Computed properties of MgAgInGa (Cm)

The starting structure is a calculated one from the Alexandria database (agm005191976).

Structure relaxed by PBEsol in our DFT code. Relaxed separately: the machine-learned potential MACE-MPA-0.

Computing times, on virtual CPUs of a shared AMD EPYC server
Method | k-points | One run
PBEsol (our DFT code) | 10×10×8 | 79 s on 1 CPU
r2SCAN (our DFT code) | 10×10×8 | 2.2 min on 1 CPU
OFR2 (VASP) | 10×10×8 | not given
HSE06 (our DFT code) | 8×8×7 | 98 s on 4 CPUs
MACE-MPA-0 | n/a | under 1 s on 1 CPU
One run is the wall time to compute the 4-atom cell from scratch, at fixed geometry with those k-points, plus any analysis of its bands, orbitals and charges, which differs between methods.

The relaxed crystal lies within 0.1 Å of the higher symmetry R3m. In a test of crystals so near a higher symmetry, about one in twenty had stopped over 1 meV per atom short of its minimum. The plasma energy is the unscreened one, from the bands' slopes on the Fermi surface, which was sampled on a fine grid of its own, and not on the k-mesh. It is not the plasmon's energy, which is shifted by transitions between bands. Among metals that have been measured, Drude fits to optical data mostly come within 10% of such values for simple and noble metals. They are up to about 40% lower for transition metals and their compounds, and lower still for strongly correlated ones. The mean over directions is a root mean square. The resistivity is only the part that phonons cause in a perfect, ordered crystal, by the Boltzmann equation with harmonic phonons and no thermal expansion. In tests, half of 74 compounds measured 1.1 to 2 times r2SCAN's value, or 1.2 to 2.1 times PBEsol's, in part from their defects. A quarter measured more, carbides often several times as much, and a few about a third less than was computed. The mean over directions is the inverse of the mean conductivity, and is near a polycrystal's value.

data_MgAgInGa
_symmetry_space_group_name_H-M 'Cm'
_symmetry_Int_Tables_number 8
_cell_length_a 7.732
_cell_length_b 4.512
_cell_length_c 5.346
_cell_angle_alpha 90
_cell_angle_beta 118.16
_cell_angle_gamma 90
loop_
_atom_site_label
_atom_site_fract_x
_atom_site_fract_y
_atom_site_fract_z
Mg1 0.9945 0 0.9986
Ga1 0.7883 0 0.3746
Ag1 0.413 0 0.2509
In1 0.2126 0 0.6464

At 0 K, PBEsol finds no imaginary vibration in a supercell of 128 atoms, though r2SCAN in our DFT code finds an imaginary vibration in a supercell of 128 atoms, which may only come from too few k-points.

Property | PBEsol | MACE-MPA-0
Formation energy (eV/atom) | −0.090 | −0.067
Volume per atom (Å³) | 20.56 | 21.81
Resistivity from phonons at 300 K (mean over directions), in μΩ cm | 12.82 | n/a
Drude plasma energy (mean over directions), in eV | 6.21 | n/a

It has no band gap in PBEsol. It has none in HSE06 either.